Crystal record: Ti3Co3GeSi2 (P-62m)

The starting structure is that of TiCoSi (P-62m), with 1/3 of the Si replaced by Ge in one ordered arrangement.

Method
The geometry is from PBE (GPAW, 650 eV cutoff) under symmetry constraints. Values from the machine-learned potential MACE-MPA-0 follow a separate relaxation.

Computing times, on virtual CPUs of a shared server
Method | k-points | One run
PBE (GPAW) | 6×6×8 | 2.5 min on 2 CPUs
revTPSS (VASP) | 6×6×8 | not given
MACE-MPA-0 | n/a | under 1 s on 1 CPU
One run is the wall time to compute the 9-atom cell from scratch, at fixed geometry with those k-points, plus any analysis of its bands, orbitals and charges, which differs between methods.

The density of states is a broadened average over interpolated bands, and can be 20% or more from the value at the Fermi level itself. The properties listed below are for a state with no moment on Co.

Properties
Formation energy (eV/atom): PBE gives −0.710, MACE-MPA-0 gives −0.725
Volume per atom (Å³): PBE gives 13.30, MACE-MPA-0 gives 13.28
Bulk modulus (GPa): MACE-MPA-0 gives 182
Density of states at E_F (states/eV per atom): PBE gives 0.77

It has no band gap in PBE, and the states at the Fermi level are mainly Co d and Ti d.

Stability
At 0 K, MACE-MPA-0 finds it unstable, with imaginary vibration in a supercell of 72 atoms (down to 51i cm⁻¹).

Structure
Hexagonal, P-62m (No. 189), with a = 6.050 Å, c = 3.775 Å
Si 2c (1/3, 2/3, 0)
Ti 3g (0, 0.4409, 1/2)
Co 3f (0, 0.7517, 0)
Ge 1b (0, 0, 1/2)